Relaxed structures: CaNi2AlGa

In CaNi2AlGa, every Ga atom was replaced by Si, As or In. Each began in the structure of CaNi2AlGa, and the atoms and the lattice relaxed within its symmetry.

CaNi2AlGa (I-4m2), relaxed in PBEsol (VASP):
{"group": "I-4m2", "cell": {"a": 3.993, "c": 10.155}, "sites": [["Al", "2c", 0, 0.5, 0.25], ["Ca", "2a", 0, 0, 0], ["Ga", "2d", 0, 0.5, 0.75], ["Ni", "4e", 0, 0, 0.3849]]}

CaNi2AlGa (I-4m2), relaxed in BEEF-vdW (VASP):
{"group": "I-4m2", "cell": {"a": 4.055, "c": 10.421}, "sites": [["Al", "2c", 0, 0.5, 0.25], ["Ca", "2a", 0, 0, 0], ["Ga", "2d", 0, 0.5, 0.75], ["Ni", "4e", 0, 0, 0.3841]]}

CaNi2AlSi (I-4m2), relaxed in PBEsol (VASP):
{"group": "I-4m2", "cell": {"a": 3.943, "c": 9.973}, "sites": [["Al", "2c", 0, 0.5, 0.25], ["Ca", "2a", 0, 0, 0], ["Ni", "4e", 0, 0, 0.3795], ["Si", "2d", 0, 0.5, 0.75]]}

CaNi2AlSi (I-4m2), relaxed in BEEF-vdW (VASP):
{"group": "I-4m2", "cell": {"a": 3.984, "c": 10.23}, "sites": [["Al", "2c", 0, 0.5, 0.25], ["Ca", "2a", 0, 0, 0], ["Ni", "4e", 0, 0, 0.3783], ["Si", "2d", 0, 0.5, 0.75]]}

CaNi2AlAs (I-4m2), relaxed in PBEsol (VASP):
{"group": "I-4m2", "cell": {"a": 4.043, "c": 9.83}, "sites": [["Al", "2c", 0, 0.5, 0.25], ["As", "2d", 0, 0.5, 0.75], ["Ca", "2a", 0, 0, 0], ["Ni", "4e", 0, 0, 0.3779]]}

CaNi2AlAs (I-4m2), relaxed in BEEF-vdW (VASP):
{"group": "I-4m2", "cell": {"a": 4.103, "c": 10.101}, "sites": [["Al", "2c", 0, 0.5, 0.25], ["As", "2d", 0, 0.5, 0.75], ["Ca", "2a", 0, 0, 0], ["Ni", "4e", 0, 0, 0.3774]]}

CaNi2AlIn (I-4m2), relaxed in PBEsol (VASP):
{"group": "I-4m2", "cell": {"a": 4.152, "c": 10.352}, "sites": [["Al", "2d", 0, 0.5, 0.75], ["Ca", "2a", 0, 0, 0], ["In", "2c", 0, 0.5, 0.25], ["Ni", "4e", 0, 0, 0.3899]]}

CaNi2AlIn (I-4m2), relaxed in BEEF-vdW (VASP):
{"group": "I-4m2", "cell": {"a": 4.222, "c": 10.644}, "sites": [["Al", "2c", 0, 0.5, 0.25], ["Ca", "2a", 0, 0, 0], ["In", "2d", 0, 0.5, 0.75], ["Ni", "4e", 0, 0, 0.3896]]}

CaNi2AlSi (I-4m2), held on the lattice of CaNi2AlGa, relaxed in r2SCAN (VASP):
{"group": "I-4m2", "cell": {"a": 4.021, "c": 10.155}, "sites": [["Al", "2c", 0, 0.5, 0.25], ["Ca", "2a", 0, 0, 0], ["Ni", "4e", 0, 0, 0.3759], ["Si", "2d", 0, 0.5, 0.75]]}

CaNi2AlSi (I-4m2), held on the lattice of CaNi2AlGa, relaxed in PBEsol (VASP):
{"group": "I-4m2", "cell": {"a": 3.994, "c": 10.151}, "sites": [["Al", "2c", 0, 0.5, 0.25], ["Ca", "2a", 0, 0, 0], ["Ni", "4e", 0, 0, 0.3777], ["Si", "2d", 0, 0.5, 0.75]]}

CaNi2AlSi (I-4m2), held on the lattice of CaNi2AlGa, relaxed in BEEF-vdW (VASP):
{"group": "I-4m2", "cell": {"a": 4.056, "c": 10.419}, "sites": [["Al", "2c", 0, 0.5, 0.25], ["Ca", "2a", 0, 0, 0], ["Ni", "4e", 0, 0, 0.3753], ["Si", "2d", 0, 0.5, 0.75]]}
